MgZnSi2As4 (Pc)

This crystal was modelled from MgSiN2 (Pna21) by replacing N by As, then replacing 50% of the Mg by Zn in an ordered pattern.

Our DFT code relaxed the cell in r2SCAN, with our DFT code's soft PAW datasets, plane waves to 500 eV, Gaussian smearing of 0.02 eV. That geometry also served for the hybrid HSE06 (our DFT code). A copy was also relaxed with PBEsol (our DFT code).

Computing times, on virtual CPUs of a shared AMD EPYC server
Method | k-points | One run
r2SCAN (our DFT code) | 4×3×4 | 2 min on 1 CPU
PBEsol (our DFT code) | 4×3×4 | 79 s on 1 CPU
r2SCAN+D3(BJ) (our DFT code) | 4×3×4 | 1.7 min on 1 CPU
mTASK (VASP) | 4×3×4 | not given
B1WC (VASP) | 2×2×2 | not given
HSE06 (our DFT code) | 2×2×2 | 72 s on 1 CPU
One run is the wall time to compute the 16-atom cell from scratch, at fixed geometry with those k-points, plus any analysis of its bands, orbitals and charges, which differs between methods.

The crystal is monoclinic (Pc). Its primitive cell in POSCAR format:
MgZnSi2As4
1.0
6.8111 0 0
0 8.0759 -0.0064
0 -0.0051 6.5446
As Zn Mg Si
8 2 2 4
Direct
0.0752 0.6116 0.3743
0.9459 0.3808 0.8739
0.4248 0.1116 0.8743
0.5541 0.8808 0.3739
0.0984 0.1391 0.3901
0.9034 0.8683 0.9083
0.4016 0.6391 0.8901
0.5966 0.3683 0.4083
0.0909 0.1224 0.0133
0.4091 0.6224 0.5133
0.9103 0.8774 0.5111
0.5897 0.3774 0.0111
0.0759 0.6266 0.0116
0.9305 0.3739 0.5115
0.4241 0.1266 0.5116
0.5695 0.8739 0.0115

At 0 K, r2SCAN finds no imaginary vibration at the zone centre. Its r2SCAN energy of mixing from MgSiAs2 and ZnSiAs2 in the Pna21 structure is +9 meV/atom.

Property | r2SCAN | HSE06 | PBEsol
Band gap (eV) | 1.48 | 1.83 | 1.05
Formation energy (eV/atom) | −0.338 | n/a | −0.215
Volume per atom (Å³) | 22.50 | n/a | 22.35
Mean static permittivity | 11.6 | n/a | n/a
Bulk modulus (GPa) | n/a | n/a | 68

In r2SCAN the valence edge is mainly As p.